Relaxed structures: Ga20SnP15Sb6

A second Sn atom was put on Ga sites at different distances from the first, in Sn-doped Ga7P5Sb2. All runs used one cell of 42 atoms, in which the atoms and the lattice relaxed.

Ga20SnP15Sb6 (Cm), spin-polarized, relaxed in r2SCAN:
{"group": "Cm", "cell": {"a": 6.974, "b": 12.064, "c": 23.03, "beta": 95.81}, "sites": [["Ga", "2a", 0.0036, 0, 0.0066], ["Ga", "2a", 0.0706, 0.5, 0.7111], ["Ga", "2a", 0.1413, 0, 0.4423], ["Ga", "2a", 0.2171, 0.5, 0.1401], ["Ga", "2a", 0.2819, 0, 0.8452], ["Ga", "2a", 0.3585, 0.5, 0.5764], ["Ga", "4b", 0.0017, 0.3341, 0.0067], ["Ga", "4b", 0.0702, 0.1668, 0.7108], ["Ga", "4b", 0.1501, 0.3304, 0.4423], ["Ga", "4b", 0.2115, 0.1685, 0.14], ["Ga", "4b", 0.2823, 0.3333, 0.8459], ["Ga", "4b", 0.359, 0.1665, 0.5764], ["Ga", "4b", 0.4269, 0.3332, 0.279], ["P", "2a", 0.0387, 0, 0.1094], ["P", "2a", 0.1052, 0.5, 0.8145], ["P", "2a", 0.1803, 0, 0.5446], ["P", "2a", 0.2737, 0.5, 0.244], ["P", "2a", 0.3928, 0.5, 0.6795], ["P", "4b", 0.0352, 0.3345, 0.1095], ["P", "4b", 0.1047, 0.1668, 0.8143], ["P", "4b", 0.1819, 0.3328, 0.5446], ["P", "4b", 0.2354, 0.1792, 0.2439], ["P", "4b", 0.3932, 0.1664, 0.6796], ["Sb", "2a", 0.32, 0, 0.9605], ["Sb", "2a", 0.4664, 0, 0.4006], ["Sb", "4b", 0.3204, 0.3333, 0.9616], ["Sb", "4b", 0.4644, 0.3333, 0.3945], ["Sn", "2a", 0.4265, 0, 0.2772]]}

Ga20SnP15Sb6 (Cm), spin-polarized, relaxed in PBEsol:
{"group": "Cm", "cell": {"a": 6.944, "b": 12.03, "c": 22.973, "beta": 95.81}, "sites": [["Ga", "2a", 0.0035, 0, 0.0068], ["Ga", "2a", 0.0706, 0.5, 0.7111], ["Ga", "2a", 0.1411, 0, 0.4425], ["Ga", "2a", 0.2159, 0.5, 0.1399], ["Ga", "2a", 0.2817, 0, 0.845], ["Ga", "2a", 0.3586, 0.5, 0.5764], ["Ga", "4b", 0.0015, 0.334, 0.0067], ["Ga", "4b", 0.0702, 0.1668, 0.7107], ["Ga", "4b", 0.151, 0.33, 0.4426], ["Ga", "4b", 0.2115, 0.1683, 0.1398], ["Ga", "4b", 0.2822, 0.3333, 0.8457], ["Ga", "4b", 0.3592, 0.1664, 0.5765], ["Ga", "4b", 0.4265, 0.3334, 0.2788], ["P", "2a", 0.0383, 0, 0.1096], ["P", "2a", 0.1053, 0.5, 0.8145], ["P", "2a", 0.1806, 0, 0.5448], ["P", "2a", 0.2712, 0.5, 0.2439], ["P", "2a", 0.393, 0.5, 0.6797], ["P", "4b", 0.0351, 0.3344, 0.1095], ["P", "4b", 0.1047, 0.1668, 0.8143], ["P", "4b", 0.1823, 0.3328, 0.5449], ["P", "4b", 0.2365, 0.1788, 0.2438], ["P", "4b", 0.3933, 0.1664, 0.6797], ["Sb", "2a", 0.3198, 0, 0.9602], ["Sb", "2a", 0.4672, 0, 0.401], ["Sb", "4b", 0.3203, 0.3333, 0.9613], ["Sb", "4b", 0.4648, 0.3333, 0.3941], ["Sn", "2a", 0.4254, 0, 0.2777]]}

Ga20SnP15Sb6 (Cm), spin-polarized, relaxed in r2SCAN+rVV10:
{"group": "Cm", "cell": {"a": 6.945, "b": 12.029, "c": 22.939, "beta": 95.82}, "sites": [["Ga", "2a", 0.0036, 0, 0.0068], ["Ga", "2a", 0.0706, 0.5, 0.711], ["Ga", "2a", 0.1415, 0, 0.4422], ["Ga", "2a", 0.2167, 0.5, 0.1401], ["Ga", "2a", 0.2818, 0, 0.8452], ["Ga", "2a", 0.3586, 0.5, 0.5763], ["Ga", "4b", 0.0015, 0.3341, 0.0068], ["Ga", "4b", 0.0702, 0.1668, 0.7108], ["Ga", "4b", 0.1502, 0.3305, 0.4422], ["Ga", "4b", 0.2113, 0.1685, 0.14], ["Ga", "4b", 0.2822, 0.3333, 0.8459], ["Ga", "4b", 0.359, 0.1665, 0.5763], ["Ga", "4b", 0.4266, 0.3333, 0.2789], ["P", "2a", 0.0388, 0, 0.1097], ["P", "2a", 0.1053, 0.5, 0.8145], ["P", "2a", 0.1806, 0, 0.5445], ["P", "2a", 0.2732, 0.5, 0.2441], ["P", "2a", 0.393, 0.5, 0.6796], ["P", "4b", 0.0351, 0.3346, 0.1097], ["P", "4b", 0.1047, 0.1668, 0.8144], ["P", "4b", 0.1821, 0.3329, 0.5446], ["P", "4b", 0.2357, 0.1794, 0.244], ["P", "4b", 0.3933, 0.1664, 0.6796], ["Sb", "2a", 0.32, 0, 0.9605], ["Sb", "2a", 0.4666, 0, 0.4002], ["Sb", "4b", 0.3204, 0.3333, 0.9616], ["Sb", "4b", 0.4646, 0.3333, 0.3943], ["Sn", "2a", 0.4256, 0, 0.2769]]}

Ga19Sn2P15Sb6 (Cm), close pair, relaxed in r2SCAN:
{"group": "Cm", "cell": {"a": 7.027, "b": 12.153, "c": 22.995, "beta": 95.78}, "sites": [["Ga", "2a", 0.0065, 0, 0.0056], ["Ga", "2a", 0.0705, 0.5, 0.7102], ["Ga", "2a", 0.1477, 0, 0.4418], ["Ga", "2a", 0.2817, 0, 0.8439], ["Ga", "2a", 0.3594, 0.5, 0.576], ["Ga", "4b", 0.07, 0.1669, 0.7105], ["Ga", "4b", 0.1487, 0.3332, 0.442], ["Ga", "4b", 0.2094, 0.1704, 0.1431], ["Ga", "4b", 0.281, 0.3338, 0.845], ["Ga", "4b", 0.3591, 0.1667, 0.5759], ["Ga", "4b", 0.4299, 0.3307, 0.2819], ["Ga", "4b", 0.4979, 0.1671, 0.0051], ["P", "2a", 0.0643, 0, 0.1087], ["P", "2a", 0.1046, 0.5, 0.8138], ["P", "2a", 0.1821, 0, 0.5445], ["P", "2a", 0.29, 0.5, 0.2503], ["P", "2a", 0.3936, 0.5, 0.6795], ["P", "4b", 0.0205, 0.3243, 0.1081], ["P", "4b", 0.1043, 0.1669, 0.8144], ["P", "4b", 0.182, 0.3335, 0.5446], ["P", "4b", 0.2296, 0.1858, 0.2458], ["P", "4b", 0.393, 0.1666, 0.6794], ["Sb", "2a", 0.3207, 0, 0.9595], ["Sb", "2a", 0.4663, 0, 0.3967], ["Sb", "4b", 0.3185, 0.3346, 0.9614], ["Sb", "4b", 0.4667, 0.333, 0.3969], ["Sn", "2a", 0.2195, 0.5, 0.1396], ["Sn", "2a", 0.4219, 0, 0.2714]]}

Ga19Sn2P15Sb6 (Cm), close pair, relaxed in PBEsol:
{"group": "Cm", "cell": {"a": 7.006, "b": 12.113, "c": 22.907, "beta": 95.8}, "sites": [["Ga", "2a", 0.0063, 0, 0.0056], ["Ga", "2a", 0.0707, 0.5, 0.7099], ["Ga", "2a", 0.1487, 0, 0.442], ["Ga", "2a", 0.2817, 0, 0.8432], ["Ga", "2a", 0.3598, 0.5, 0.5759], ["Ga", "4b", 0.0701, 0.1669, 0.7103], ["Ga", "4b", 0.1483, 0.3337, 0.4423], ["Ga", "4b", 0.2099, 0.1701, 0.1431], ["Ga", "4b", 0.2811, 0.3338, 0.8445], ["Ga", "4b", 0.3592, 0.1667, 0.5758], ["Ga", "4b", 0.4295, 0.3304, 0.2823], ["Ga", "4b", 0.4978, 0.1668, 0.0051], ["P", "2a", 0.063, 0, 0.1088], ["P", "2a", 0.1049, 0.5, 0.8138], ["P", "2a", 0.1825, 0, 0.5447], ["P", "2a", 0.2886, 0.5, 0.2509], ["P", "2a", 0.3939, 0.5, 0.6796], ["P", "4b", 0.0214, 0.3251, 0.1083], ["P", "4b", 0.1044, 0.1669, 0.8144], ["P", "4b", 0.1822, 0.3336, 0.545], ["P", "4b", 0.2296, 0.1852, 0.246], ["P", "4b", 0.3931, 0.1667, 0.6795], ["Sb", "2a", 0.3203, 0, 0.959], ["Sb", "2a", 0.466, 0, 0.3959], ["Sb", "4b", 0.3183, 0.3346, 0.9611], ["Sb", "4b", 0.4666, 0.333, 0.3971], ["Sn", "2a", 0.2193, 0.5, 0.1401], ["Sn", "2a", 0.4211, 0, 0.2707]]}

Ga19Sn2P15Sb6 (Cm), close pair, relaxed in r2SCAN+rVV10:
{"group": "Cm", "cell": {"a": 7.005, "b": 12.103, "c": 22.898, "beta": 95.79}, "sites": [["Ga", "2a", 0.1405, 0, 0.4241], ["Ga", "2a", 0.2181, 0.5, 0.1562], ["Ga", "2a", 0.3516, 0.5, 0.5583], ["Ga", "2a", 0.4295, 0, 0.2899], ["Ga", "2a", 0.493, 0.5, 0.9941], ["Ga", "4b", 0.002, 0.333, 0.9947], ["Ga", "4b", 0.0701, 0.1692, 0.7178], ["Ga", "4b", 0.1411, 0.3333, 0.4242], ["Ga", "4b", 0.2188, 0.1661, 0.1549], ["Ga", "4b", 0.2904, 0.3296, 0.8569], ["Ga", "4b", 0.3519, 0.1664, 0.5581], ["Ga", "4b", 0.43, 0.3331, 0.2895], ["P", "2a", 0.1063, 0, 0.3205], ["P", "2a", 0.2101, 0, 0.7498], ["P", "2a", 0.3177, 0.5, 0.4555], ["P", "2a", 0.3953, 0, 0.1862], ["P", "2a", 0.4344, 0.5, 0.891], ["P", "4b", 0.1072, 0.3333, 0.3205], ["P", "4b", 0.2704, 0.3142, 0.754], ["P", "4b", 0.3183, 0.1663, 0.4554], ["P", "4b", 0.3956, 0.3331, 0.1855], ["P", "4b", 0.4801, 0.1758, 0.8916], ["Sb", "2a", 0.0342, 0.5, 0.6043], ["Sb", "2a", 0.1792, 0.5, 0.0405], ["Sb", "4b", 0.0336, 0.1669, 0.603], ["Sb", "4b", 0.1814, 0.1653, 0.0385], ["Sn", "2a", 0.0782, 0.5, 0.7296], ["Sn", "2a", 0.2804, 0, 0.8608]]}

Ga19Sn2P15Sb6 (Cm), middle pair, relaxed in r2SCAN:
{"group": "Cm", "cell": {"a": 6.894, "b": 12.039, "c": 23.417, "beta": 93.63}, "sites": [["Ga", "2a", 0.087, 0.5, 0.7147], ["Ga", "2a", 0.1767, 0.5, 0.1411], ["Ga", "2a", 0.2788, 0, 0.8463], ["Ga", "2a", 0.3879, 0.5, 0.58], ["Ga", "2a", 0.4793, 0.5, 0.0064], ["Ga", "4b", 0.0856, 0.1667, 0.7137], ["Ga", "4b", 0.1765, 0.1694, 0.135], ["Ga", "4b", 0.2057, 0.3277, 0.45], ["Ga", "4b", 0.2807, 0.3333, 0.8471], ["Ga", "4b", 0.3783, 0.333, 0.2708], ["Ga", "4b", 0.3906, 0.1659, 0.5818], ["Ga", "4b", 0.4801, 0.1646, 0.0045], ["P", "2a", 0.003, 0, 0.1071], ["P", "2a", 0.1077, 0.5, 0.8158], ["P", "2a", 0.201, 0.5, 0.2449], ["P", "2a", 0.215, 0, 0.5486], ["P", "2a", 0.4121, 0.5, 0.6816], ["P", "4b", 0.0036, 0.3355, 0.1047], ["P", "4b", 0.1069, 0.1669, 0.8149], ["P", "4b", 0.1933, 0.1781, 0.2354], ["P", "4b", 0.2176, 0.3298, 0.5499], ["P", "4b", 0.4137, 0.1656, 0.6827], ["Sb", "2a", 0.0717, 0.5, 0.4014], ["Sb", "2a", 0.3013, 0, 0.9589], ["Sb", "4b", 0.0043, 0.18, 0.3886], ["Sb", "4b", 0.3061, 0.3331, 0.9601], ["Sn", "2a", 0.201, 0, 0.4377], ["Sn", "2a", 0.3414, 0, 0.2872]]}

Ga19Sn2P15Sb6 (Cm), middle pair, relaxed in PBEsol:
{"group": "Cm", "cell": {"a": 6.848, "b": 11.997, "c": 23.341, "beta": 93.46}, "sites": [["Ga", "2a", 0.0257, 0, 0.9928], ["Ga", "2a", 0.1073, 0, 0.4202], ["Ga", "2a", 0.2214, 0.5, 0.1547], ["Ga", "2a", 0.3284, 0, 0.8577], ["Ga", "2a", 0.411, 0, 0.2858], ["Ga", "4b", 0.0241, 0.3355, 0.9948], ["Ga", "4b", 0.106, 0.3347, 0.4183], ["Ga", "4b", 0.1308, 0.1667, 0.7281], ["Ga", "4b", 0.2195, 0.1668, 0.1538], ["Ga", "4b", 0.2856, 0.1717, 0.5495], ["Ga", "4b", 0.3275, 0.3311, 0.8645], ["Ga", "4b", 0.4126, 0.3334, 0.2869], ["P", "2a", 0.0014, 0, 0.8921], ["P", "2a", 0.0851, 0, 0.3185], ["P", "2a", 0.2799, 0.5, 0.4516], ["P", "2a", 0.3102, 0, 0.7541], ["P", "2a", 0.3916, 0, 0.1844], ["P", "4b", 0.0835, 0.3343, 0.3173], ["P", "4b", 0.2779, 0.17, 0.4497], ["P", "4b", 0.3136, 0.3231, 0.7639], ["P", "4b", 0.3925, 0.3331, 0.1854], ["P", "4b", 0.4994, 0.1645, 0.8946], ["Sb", "2a", 0.2016, 0.5, 0.0417], ["Sb", "2a", 0.4148, 0, 0.6017], ["Sb", "4b", 0.1959, 0.167, 0.0405], ["Sb", "4b", 0.4873, 0.3187, 0.613], ["Sn", "2a", 0.1704, 0.5, 0.7107], ["Sn", "2a", 0.2891, 0.5, 0.5631]]}

Ga19Sn2P15Sb6 (Cm), middle pair, relaxed in r2SCAN+rVV10:
{"group": "Cm", "cell": {"a": 6.865, "b": 11.99, "c": 23.336, "beta": 93.59}, "sites": [["Ga", "2a", 0.0875, 0.5, 0.7147], ["Ga", "2a", 0.1755, 0.5, 0.1416], ["Ga", "2a", 0.2788, 0, 0.8462], ["Ga", "2a", 0.3885, 0.5, 0.5798], ["Ga", "2a", 0.4782, 0.5, 0.0066], ["Ga", "4b", 0.086, 0.1666, 0.7136], ["Ga", "4b", 0.1758, 0.1692, 0.1351], ["Ga", "4b", 0.2088, 0.3277, 0.4499], ["Ga", "4b", 0.2807, 0.3332, 0.847], ["Ga", "4b", 0.3757, 0.333, 0.2713], ["Ga", "4b", 0.3912, 0.1658, 0.5817], ["Ga", "4b", 0.4793, 0.1645, 0.0046], ["P", "2a", 0.0019, 0, 0.1074], ["P", "2a", 0.1079, 0.5, 0.8158], ["P", "2a", 0.1973, 0.5, 0.2453], ["P", "2a", 0.2158, 0, 0.5485], ["P", "2a", 0.4127, 0.5, 0.6815], ["P", "4b", 0.0031, 0.3355, 0.1048], ["P", "4b", 0.1071, 0.1669, 0.8149], ["P", "4b", 0.1914, 0.1776, 0.2356], ["P", "4b", 0.2183, 0.3298, 0.5498], ["P", "4b", 0.4144, 0.1656, 0.6827], ["Sb", "2a", 0.0754, 0.5, 0.4006], ["Sb", "2a", 0.3004, 0, 0.9587], ["Sb", "4b", 0.0072, 0.1803, 0.388], ["Sb", "4b", 0.3056, 0.3331, 0.96], ["Sn", "2a", 0.2039, 0, 0.4375], ["Sn", "2a", 0.3372, 0, 0.288]]}

Ga19Sn2P15Sb6 (Cm), far pair, relaxed in r2SCAN:
{"group": "Cm", "cell": {"a": 7.01, "b": 12.134, "c": 23.08, "beta": 95.87}, "sites": [["Ga", "2a", 0.1414, 0, 0.4251], ["Ga", "2a", 0.2181, 0.5, 0.1597], ["Ga", "2a", 0.2833, 0, 0.8557], ["Ga", "2a", 0.3548, 0.5, 0.558], ["Ga", "2a", 0.4293, 0, 0.2913], ["Ga", "4b", 0.073, 0.1665, 0.7188], ["Ga", "4b", 0.1409, 0.3334, 0.4249], ["Ga", "4b", 0.2186, 0.1669, 0.1585], ["Ga", "4b", 0.2873, 0.3281, 0.8553], ["Ga", "4b", 0.3521, 0.1677, 0.5583], ["Ga", "4b", 0.4307, 0.3334, 0.2914], ["Ga", "4b", 0.4984, 0.1654, 0.9894], ["P", "2a", 0.107, 0, 0.3218], ["P", "2a", 0.2149, 0, 0.7536], ["P", "2a", 0.3184, 0.5, 0.4558], ["P", "2a", 0.3933, 0, 0.1873], ["P", "2a", 0.4579, 0.5, 0.8827], ["P", "4b", 0.1069, 0.3335, 0.3214], ["P", "4b", 0.2689, 0.3154, 0.753], ["P", "4b", 0.318, 0.1669, 0.4559], ["P", "4b", 0.3952, 0.3334, 0.1874], ["P", "4b", 0.4661, 0.1645, 0.8874], ["Sb", "2a", 0.0348, 0.5, 0.6021], ["Sb", "2a", 0.161, 0.5, 0.0431], ["Sb", "4b", 0.0351, 0.1665, 0.6039], ["Sb", "4b", 0.1915, 0.1769, 0.0413], ["Sn", "2a", 0.0753, 0.5, 0.7267], ["Sn", "2a", 0.4954, 0.5, 0.9928]]}

Ga19Sn2P15Sb6 (Cm), far pair, relaxed in PBEsol:
{"group": "Cm", "cell": {"a": 6.984, "b": 12.082, "c": 23.02, "beta": 95.88}, "sites": [["Ga", "2a", 0.0709, 0.5, 0.7086], ["Ga", "2a", 0.1451, 0, 0.4423], ["Ga", "2a", 0.2157, 0.5, 0.1439], ["Ga", "2a", 0.2823, 0, 0.8401], ["Ga", "2a", 0.3588, 0.5, 0.5749], ["Ga", "4b", 0.0013, 0.3346, 0.0108], ["Ga", "4b", 0.0694, 0.1666, 0.7085], ["Ga", "4b", 0.1479, 0.3323, 0.442], ["Ga", "4b", 0.2125, 0.1713, 0.1444], ["Ga", "4b", 0.2819, 0.3331, 0.8414], ["Ga", "4b", 0.3594, 0.1666, 0.5751], ["Ga", "4b", 0.427, 0.3335, 0.2812], ["P", "2a", 0.0415, 0, 0.1175], ["P", "2a", 0.1072, 0.5, 0.8126], ["P", "2a", 0.1819, 0, 0.5446], ["P", "2a", 0.2841, 0.5, 0.246], ["P", "2a", 0.393, 0.5, 0.6783], ["P", "4b", 0.0337, 0.3353, 0.1129], ["P", "4b", 0.1051, 0.1667, 0.8126], ["P", "4b", 0.1822, 0.3331, 0.5444], ["P", "4b", 0.232, 0.1834, 0.2469], ["P", "4b", 0.3931, 0.1665, 0.6787], ["Sb", "2a", 0.3395, 0, 0.9564], ["Sb", "2a", 0.4648, 0, 0.3979], ["Sb", "4b", 0.3073, 0.3226, 0.9583], ["Sb", "4b", 0.4647, 0.3336, 0.396], ["Sn", "2a", 0.0042, 0, 0.007], ["Sn", "2a", 0.4257, 0, 0.2735]]}

Ga19Sn2P15Sb6 (Cm), far pair, relaxed in r2SCAN+rVV10:
{"group": "Cm", "cell": {"a": 6.987, "b": 12.092, "c": 22.968, "beta": 95.87}, "sites": [["Ga", "2a", 0.1412, 0, 0.4252], ["Ga", "2a", 0.2182, 0.5, 0.1599], ["Ga", "2a", 0.2834, 0, 0.8557], ["Ga", "2a", 0.3538, 0.5, 0.5581], ["Ga", "2a", 0.4293, 0, 0.2915], ["Ga", "4b", 0.0728, 0.1664, 0.7185], ["Ga", "4b", 0.1409, 0.3334, 0.425], ["Ga", "4b", 0.2185, 0.1669, 0.1586], ["Ga", "4b", 0.2872, 0.3281, 0.8553], ["Ga", "4b", 0.3525, 0.1672, 0.5584], ["Ga", "4b", 0.4307, 0.3334, 0.2915], ["Ga", "4b", 0.4984, 0.1653, 0.9893], ["P", "2a", 0.1068, 0, 0.3216], ["P", "2a", 0.2147, 0, 0.7534], ["P", "2a", 0.318, 0.5, 0.4557], ["P", "2a", 0.3933, 0, 0.1872], ["P", "2a", 0.4574, 0.5, 0.8825], ["P", "4b", 0.107, 0.3334, 0.3213], ["P", "4b", 0.2691, 0.315, 0.7529], ["P", "4b", 0.3181, 0.1667, 0.4558], ["P", "4b", 0.3952, 0.3333, 0.1872], ["P", "4b", 0.4661, 0.1644, 0.8872], ["Sb", "2a", 0.0351, 0.5, 0.6032], ["Sb", "2a", 0.161, 0.5, 0.0433], ["Sb", "4b", 0.0349, 0.1665, 0.6038], ["Sb", "4b", 0.1916, 0.177, 0.0413], ["Sn", "2a", 0.0759, 0.5, 0.7279], ["Sn", "2a", 0.4953, 0.5, 0.9927]]}
